Relaxed structures: VFeNi2

Biaxial strain was applied to VFeNi2 in the (001) plane. Positive strain is tensile. The atoms and the rest of the lattice relaxed, so that the only stress is the imposed one.

VFeNi2 (P4/mmm), spin-polarized, relaxed in PBEsol (GPAW) (doubtful):
{"group": "P4/mmm", "cell": {"a": 3.453, "c": 3.651}, "sites": [["Fe", "1c", 0.5, 0.5, 0], ["Ni", "2e", 0, 0.5, 0.5], ["V", "1a", 0, 0, 0]]}

VFeNi2 (P4/mmm), spin-polarized, relaxed in BEEF-vdW (VASP) (doubtful):
{"group": "P4/mmm", "cell": {"a": 3.525, "c": 3.699}, "sites": [["Fe", "1c", 0.5, 0.5, 0], ["Ni", "2e", 0, 0.5, 0.5], ["V", "1a", 0, 0, 0]]}

VFeNi2 (P4/mmm), -0.5% biaxial strain in the (001) plane, spin-polarized, relaxed in PBEsol (GPAW) (doubtful):
{"group": "P4/mmm", "cell": {"a": 3.435, "c": 3.667}, "sites": [["Fe", "1c", 0.5, 0.5, 0], ["Ni", "2e", 0, 0.5, 0.5], ["V", "1a", 0, 0, 0]]}

VFeNi2 (P4/mmm), -0.5% biaxial strain in the (001) plane, spin-polarized, relaxed in BEEF-vdW (VASP) (doubtful):
{"group": "P4/mmm", "cell": {"a": 3.507, "c": 3.716}, "sites": [["Fe", "1c", 0.5, 0.5, 0], ["Ni", "2e", 0, 0.5, 0.5], ["V", "1a", 0, 0, 0]]}

VFeNi2 (P4/mmm), +1% biaxial strain in the (001) plane, spin-polarized, relaxed in PBEsol (GPAW) (doubtful):
{"group": "P4/mmm", "cell": {"a": 3.487, "c": 3.617}, "sites": [["Fe", "1c", 0.5, 0.5, 0], ["Ni", "2e", 0, 0.5, 0.5], ["V", "1a", 0, 0, 0]]}

VFeNi2 (P4/mmm), +1% biaxial strain in the (001) plane, spin-polarized, relaxed in BEEF-vdW (VASP) (doubtful):
{"group": "P4/mmm", "cell": {"a": 3.56, "c": 3.664}, "sites": [["Fe", "1c", 0.5, 0.5, 0], ["Ni", "2e", 0, 0.5, 0.5], ["V", "1a", 0, 0, 0]]}

VFeNi2 (P4/mmm), +1% biaxial strain in the (001) plane, other dimensions held, spin-polarized, relaxed in PBEsol (GPAW) (doubtful):
{"group": "P4/mmm", "cell": {"a": 3.487, "c": 3.651}, "sites": [["Fe", "1c", 0.5, 0.5, 0], ["Ni", "2e", 0, 0.5, 0.5], ["V", "1a", 0, 0, 0]]}

VFeNi2 (P4/mmm), +1% biaxial strain in the (001) plane, other dimensions held, spin-polarized, relaxed in BEEF-vdW (VASP) (doubtful):
{"group": "P4/mmm", "cell": {"a": 3.56, "c": 3.699}, "sites": [["Fe", "1c", 0.5, 0.5, 0], ["Ni", "2e", 0, 0.5, 0.5], ["V", "1a", 0, 0, 0]]}
